Relaxed structures: Cd4Hg2S5Se

One point defect at a time was put into Cd4Hg2S5Se: Cd vacancy (site 4 of 4); H interstitial; Ne interstitial. The perfect cell has 36 atoms. Its lattice was held, and the atoms relaxed.

A neutral Cd vacancy (site 4 of 4) in Cd4Hg2S5Se (P3m1), 36-atom cell, spin-polarized, relaxed in r2SCAN (VASP):
{"group": "P31m", "cell": {"a": 7.29, "c": 20.569}, "sites": [["Cd", "1a", 0, 0, 0.6629], ["Cd", "2b", "1/3", "2/3", 0.341], ["Cd", "2b", "1/3", "2/3", 0.6619], ["Cd", "3c", 0, 0.665, 0.8278], ["Cd", "3c", 0, 0.6684, 0.4956], ["Hg", "1a", 0, 0, 0.9912], ["Hg", "2b", "1/3", "2/3", 0.9943], ["Hg", "3c", 0, 0.6805, 0.1806], ["S", "1a", 0, 0, 0.2241], ["S", "1a", 0, 0, 0.5395], ["S", "1a", 0, 0, 0.8673], ["S", "2b", "1/3", "2/3", 0.2127], ["S", "2b", "1/3", "2/3", 0.5383], ["S", "2b", "1/3", "2/3", 0.8693], ["S", "3c", 0, 0.666, 0.7039], ["S", "3c", 0, 0.6695, 0.3732], ["Se", "3c", 0, 0.6689, 0.0451]]}

A neutral Cd vacancy (site 4 of 4) in Cd4Hg2S5Se (P3m1), 36-atom cell, spin-polarized, relaxed in PBEsol (GPAW):
{"group": "P31m", "cell": {"a": 7.211, "c": 20.375}, "sites": [["Cd", "1a", 0, 0, 0.6622], ["Cd", "2b", "1/3", "2/3", 0.342], ["Cd", "2b", "1/3", "2/3", 0.6615], ["Cd", "3c", 0, 0.6652, 0.8269], ["Cd", "3c", 0, 0.6677, 0.4953], ["Hg", "1a", 0, 0, 0.9908], ["Hg", "2b", "1/3", "2/3", 0.9935], ["Hg", "3c", 0, 0.6819, 0.1809], ["S", "1a", 0, 0, 0.2275], ["S", "1a", 0, 0, 0.539], ["S", "1a", 0, 0, 0.8667], ["S", "2b", "1/3", "2/3", 0.2141], ["S", "2b", "1/3", "2/3", 0.5382], ["S", "2b", "1/3", "2/3", 0.8686], ["S", "3c", 0, 0.6661, 0.7033], ["S", "3c", 0, 0.6712, 0.3733], ["Se", "3c", 0, 0.6688, 0.0459]]}

A neutral H interstitial in Cd4Hg2S5Se (P3m1), 36-atom cell, relaxed in r2SCAN (VASP):
37
Lattice="0 -7.2901 0 -6.3134 3.645 0 0 0 -20.5686" pbc="T T T"
Hg -2.019 -6.026 -20.337
Hg -4.186 -2.422 -20.279
Hg -6.295 1.231 -20.279
S -2.16 1.183 -17.779
S -4.268 -2.471 -17.74
S -0.065 -2.461 -17.74
Cd -2.164 -3.69 -16.977
Cd -4.262 -0.031 -17.003
Cd -0.068 -0.029 -16.977
S -4.24 -0.018 -14.456
S -2.138 -3.665 -14.434
S -0.034 -0.019 -14.434
Cd -0.027 -2.453 -13.683
Cd -4.242 -2.443 -13.683
Cd -2.142 1.193 -13.678
S -4.233 -2.435 -11.136
S -0.016 -2.448 -11.136
S -2.13 1.2 -11.134
Cd -2.129 -3.656 -10.392
Cd -4.228 -0.011 -10.358
Cd -0.022 -0.016 -10.392
S -2.125 -3.656 -7.844
S -4.222 -0.007 -7.802
S -0.02 -0.013 -7.844
Cd -4.227 -2.45 -7.085
Cd -0.026 -2.435 -7.085
Cd -2.119 1.207 -7.094
S -1.846 -5.926 -4.522
S -4.292 -2.486 -4.53
S -0.09 -2.474 -4.53
H -2.965 0.718 -4.147
Hg -2.245 -3.445 -3.428
Hg -6.211 3.424 -3.428
Hg -4.889 -0.393 -3.219
Se -6.277 -3.655 -0.823
Se -2.095 -3.608 -0.823
Se -4.192 0.01 -0.76

A neutral H interstitial in Cd4Hg2S5Se (P3m1), 36-atom cell, relaxed in PBEsol (GPAW):
37
Lattice="0 -7.211 0 -6.2449 3.6055 0 0 0 -20.3753" pbc="T T T"
Hg -2.013 -5.97 -20.138
Hg -4.184 -2.414 -20.076
Hg -0.019 -2.417 -20.076
S -4.22 -2.444 -17.557
S -0.063 -2.432 -17.557
S -2.132 1.173 -17.606
Cd -2.138 -3.65 -16.802
Cd -4.212 -0.028 -16.835
Cd -0.066 -0.026 -16.802
S -2.118 -3.629 -14.289
S -4.195 -0.019 -14.316
S -0.038 -0.019 -14.289
Cd -4.199 -2.417 -13.552
Cd -0.029 -2.428 -13.552
Cd -2.123 1.178 -13.539
S -4.191 -2.411 -11.033
S -0.02 -2.424 -11.033
S -2.111 1.185 -11.023
Cd -2.109 -3.616 -10.297
Cd -4.188 -0.014 -10.266
Cd -0.023 -0.019 -10.297
S -2.108 -3.617 -7.775
S -0.023 -0.017 -7.775
S -4.189 -0.015 -7.737
Cd -2.107 1.187 -7.059
Cd -4.189 -2.428 -7.019
Cd -0.034 -2.413 -7.019
S -1.804 -5.849 -4.517
S -4.2 -2.446 -4.491
S -0.055 -2.414 -4.491
H -2.93 0.712 -4.09
Hg -2.155 -3.437 -3.42
Hg -6.136 3.458 -3.42
Hg -4.77 -0.35 -3.213
Se -2.105 -3.579 -0.82
Se -6.234 3.572 -0.82
Se -4.162 0.001 -0.736

A neutral Ne interstitial in Cd4Hg2S5Se (P3m1), 36-atom cell, relaxed in r2SCAN (VASP):
{"group": "P31m", "cell": {"a": 7.29, "c": 20.569}, "sites": [["Cd", "3c", 0, 0.3336, 0.502], ["Cd", "3c", 0, 0.3341, 0.8282], ["Cd", "3c", 0, 0.6667, 0.3391], ["Cd", "3c", 0, 0.6669, 0.6651], ["Hg", "3c", 0, 0.3594, 0.1734], ["Hg", "3c", 0, 0.6797, 0.9911], ["Ne", "1a", 0, 0, 0.1138], ["S", "3c", 0, 0.3337, 0.7038], ["S", "3c", 0, 0.3338, 0.3778], ["S", "3c", 0, 0.6669, 0.5408], ["S", "3c", 0, 0.6679, 0.8665], ["S", "3c", 0, 0.681, 0.2148], ["Se", "3c", 0, 0.3459, 0.0414]]}

A neutral Ne interstitial in Cd4Hg2S5Se (P3m1), 36-atom cell, relaxed in PBEsol (GPAW):
{"group": "P31m", "cell": {"a": 7.211, "c": 20.375}, "sites": [["Cd", "3c", 0, 0.3337, 0.5023], ["Cd", "3c", 0, 0.3342, 0.8272], ["Cd", "3c", 0, 0.6669, 0.34], ["Cd", "3c", 0, 0.667, 0.6647], ["Hg", "3c", 0, 0.358, 0.1745], ["Hg", "3c", 0, 0.6798, 0.9902], ["Ne", "1a", 0, 0, 0.1125], ["S", "3c", 0, 0.3337, 0.7033], ["S", "3c", 0, 0.334, 0.3783], ["S", "3c", 0, 0.667, 0.5407], ["S", "3c", 0, 0.668, 0.8657], ["S", "3c", 0, 0.6816, 0.2159], ["Se", "3c", 0, 0.3467, 0.0419]]}
